Orthorhombic Mg2Cd3ZnTe6 from first principles

The starting structure is that of MgCdTe2 (P-4m2), with 1/3 of the Mg replaced by Zn in one ordered arrangement.

Method
PBE: plane-wave DFT (VASP), gave the structure
PET-OMat-S: machine-learned potential, relaxed for itself

Computing times, on virtual CPUs of a shared server
Method | k-points | One run
PBE (VASP) | 4×4×4 | 2.8 min on 2 CPUs
r2SCAN+rVV10 (VASP) | 4×4×4 | 16 min on 16 CPUs
HSE06 (VASP) | 2×2×2 | 2.3 min on 12 CPUs
PET-OMat-S | n/a | under 1 s on 1 CPU
One run is the wall time to compute the 12-atom cell from scratch, at fixed geometry with those k-points, plus any analysis of its bands, orbitals and charges, which differs between methods.

Structure
data_Mg2Cd3ZnTe6
_symmetry_space_group_name_H-M 'C222'
_symmetry_Int_Tables_number 21
_cell_length_a 6.514
_cell_length_b 19.55
_cell_length_c 6.493
_cell_angle_alpha 90
_cell_angle_beta 90
_cell_angle_gamma 90
loop_
_atom_site_label
_atom_site_fract_x
_atom_site_fract_y
_atom_site_fract_z
Mg1 0 0.3344 0.5
Zn1 0 0 0.5
Cd1 0 0.1644 0
Cd2 0 0.5 0
Te1 0.25 0.25 0.2539
Te2 0.2424 0.0801 0.7353

Mg has 4 Te at 2.81 to 2.82 Å; Zn has 4 Te at 2.70 Å; Cd has 4 Te at 2.86 to 2.87 Å.

Stability
At 0 K, PBE finds no imaginary vibration at the zone centre.

Properties
Method | Formation energy (eV/atom) | Bulk modulus (GPa) | Shear modulus (GPa)
PBE | −0.592 | 36 | 14
PET-OMat-S | −0.600 | 36 | 14